Cr6SnGe (P-6m2)

Cr6SnGe was built from Fe3Ge (P63/mmc) by replacing Fe by Cr, then making a 1 + 1 superlattice of Ge and Sn (0001) planes.

How was it computed?
The geometry is from r2SCAN (our DFT code, 500 eV cutoff) under symmetry constraints. Values from the hybrid HSE06 (our DFT code) and PBEsol (our DFT code) follow a separate relaxation.

Computing times, on virtual CPUs of a shared AMD EPYC server
Method | k-points | One run
r2SCAN (our DFT code) | 9×9×9 | 84 s on 1 CPU
r2SCAN (VASP) | 9×9×9 | not given
PBEsol (our DFT code) | 9×9×9 | 56 s on 1 CPU
MGGAC (VASP) | 9×9×9 | not given
SCAN (VASP) | 9×9×9 | not given
HSE06 (our DFT code) | 9×9×9 | 1.9 min on 12 CPUs
RPA@r2SCAN (VASP) | n/a | not given
One run is the wall time to compute the 8-atom cell from scratch, at fixed geometry with those k-points, plus any analysis of its bands, orbitals and charges, which differs between methods. The RPA's time for a cell covers about twenty starts of its program, on the primitive cell and several k-meshes, which count as one run.

The properties listed below are for a state with no moment on Cr. HSE06 tends to make a metal's bands too wide and its moments too large, so a GGA is often nearer to measurement. The density of states is a broadened average over interpolated bands, and can be 20% or more from the value at the Fermi level itself.

Where are the atoms?
The crystal is hexagonal, P-6m2 (No. 187), with a = 5.340 Å, c = 4.231 Å. Its sites are Cr 3j (0.3039, 0.1519, 0), 3k (0.1460, 0.2919, 1/2); Sn 1c (1/3, 2/3, 0); Ge 1f (2/3, 1/3, 1/2).

What is known of its stability?
At 0 K, the machine-learned potential PET-OMat-S finds no imaginary vibration in a supercell of 64 atoms. In r2SCAN it is unstable against its elements. The RPA's numerical error is about 5 meV per atom in a crystal with a clear gap and 15 in one without, or at times three times that, so it doesn't resolve smaller differences. Its formation energies count from magnetic elements whose own energies can be 0.1 to 0.2 eV per atom off. In RPA@r2SCAN (VASP), at the r2SCAN geometry, this crystal's formation energy from the elements is 0.156 eV/atom.

What does the calculation predict?
Formation energy (eV/atom): r2SCAN gives 0.403, HSE06 gives 0.927, PBEsol gives 0.174
Volume per atom (Å³): r2SCAN gives 13.06, HSE06 gives 13.08, PBEsol gives 12.80
Density of states within 0.4 eV of E_F (states/eV per atom): r2SCAN gives 1.03, HSE06 gives 0.44, PBEsol gives 1.23

It has no band gap in r2SCAN, and the states at the Fermi level are mainly Cr d. It has none in HSE06 either.